Relaxed structures: Nb2VN3

In Nb2VN3, every V atom was replaced by Cr or Ta. Each began in the structure of Nb2VN3, and the atoms and the lattice relaxed within its symmetry.

Nb2CrN3 (P-6m2), relaxed in r2SCAN (VASP):
{"group": "P-6m2", "cell": {"a": 2.892, "c": 16.566}, "sites": [["Cr", "2i", "2/3", "1/3", 0.4258], ["N", "1c", "1/3", "2/3", 0], ["N", "1d", "1/3", "2/3", 0.5], ["N", "2h", "1/3", "2/3", 0.1748], ["N", "2h", "1/3", "2/3", 0.3485], ["Nb", "2i", "2/3", "1/3", 0.0875], ["Nb", "2i", "2/3", "1/3", 0.2626]]}

Nb2CrN3 (P-6m2), relaxed in PBEsol (VASP):
{"group": "P-6m2", "cell": {"a": 2.869, "c": 16.48}, "sites": [["Cr", "2i", "2/3", "1/3", 0.4255], ["N", "1c", "1/3", "2/3", 0], ["N", "1d", "1/3", "2/3", 0.5], ["N", "2h", "1/3", "2/3", 0.1747], ["N", "2h", "1/3", "2/3", 0.3485], ["Nb", "2i", "2/3", "1/3", 0.0874], ["Nb", "2i", "2/3", "1/3", 0.2624]]}

Nb2TaN3 (P-6m2), relaxed in r2SCAN (VASP):
{"group": "P-6m2", "cell": {"a": 2.948, "c": 17.289}, "sites": [["N", "1c", "1/3", "2/3", 0], ["N", "1d", "1/3", "2/3", 0.5], ["N", "2h", "1/3", "2/3", 0.1666], ["N", "2h", "1/3", "2/3", 0.3338], ["Nb", "2i", "2/3", "1/3", 0.0832], ["Nb", "2i", "2/3", "1/3", 0.2497], ["Ta", "2i", "2/3", "1/3", 0.4165]]}

Nb2TaN3 (P-6m2), relaxed in PBEsol (VASP):
{"group": "P-6m2", "cell": {"a": 2.931, "c": 17.175}, "sites": [["N", "1c", "1/3", "2/3", 0], ["N", "1d", "1/3", "2/3", 0.5], ["N", "2h", "1/3", "2/3", 0.1665], ["N", "2h", "1/3", "2/3", 0.3335], ["Nb", "2i", "2/3", "1/3", 0.0832], ["Nb", "2i", "2/3", "1/3", 0.2495], ["Ta", "2i", "2/3", "1/3", 0.4164]]}

Nb2TaN3 (P-6m2), held on the lattice of Nb2VN3, relaxed in r2SCAN (VASP):
{"group": "P-6m2", "cell": {"a": 2.893, "c": 16.792}, "sites": [["N", "1c", "1/3", "2/3", 0], ["N", "1d", "1/3", "2/3", 0.5], ["N", "2h", "1/3", "2/3", 0.1665], ["N", "2h", "1/3", "2/3", 0.3334], ["Nb", "2i", "2/3", "1/3", 0.0832], ["Nb", "2i", "2/3", "1/3", 0.2496], ["Ta", "2i", "2/3", "1/3", 0.4164]]}

Nb2TaN3 (P-6m2), held on the lattice of Nb2VN3, relaxed in PBEsol (VASP):
{"group": "P-6m2", "cell": {"a": 2.874, "c": 16.675}, "sites": [["N", "1c", "1/3", "2/3", 0], ["N", "1d", "1/3", "2/3", 0.5], ["N", "2h", "1/3", "2/3", 0.1663], ["N", "2h", "1/3", "2/3", 0.3331], ["Nb", "2i", "2/3", "1/3", 0.0831], ["Nb", "2i", "2/3", "1/3", 0.2494], ["Ta", "2i", "2/3", "1/3", 0.4163]]}
